Relaxed structures: Mg3Sb2

In Mg3Sb2, every Sb atom was replaced by P or As. Each began in the structure of Mg3Sb2, and the atoms and the lattice relaxed within its symmetry.

Mg3Sb2 (P-3m1), relaxed in PBEsol (VASP):
{"group": "P-3m1", "cell": {"a": 4.555, "c": 7.182}, "sites": [["Mg", "1a", 0, 0, 0], ["Mg", "2d", "1/3", "2/3", 0.3675], ["Sb", "2d", "1/3", "2/3", 0.7762]]}

Mg3As2 (P-3m1), relaxed in PBEsol (VASP):
{"group": "P-3m1", "cell": {"a": 4.261, "c": 6.684}, "sites": [["As", "2d", "1/3", "2/3", 0.7711], ["Mg", "1a", 0, 0, 0], ["Mg", "2d", "1/3", "2/3", 0.3582]]}

Mg3As2 (P-3m1), held on the lattice of Mg3Sb2, relaxed in PBEsol (VASP):
{"group": "P-3m1", "cell": {"a": 4.555, "c": 7.182}, "sites": [["As", "2d", "1/3", "2/3", 0.7584], ["Mg", "1a", 0, 0, 0], ["Mg", "2d", "1/3", "2/3", 0.3576]]}
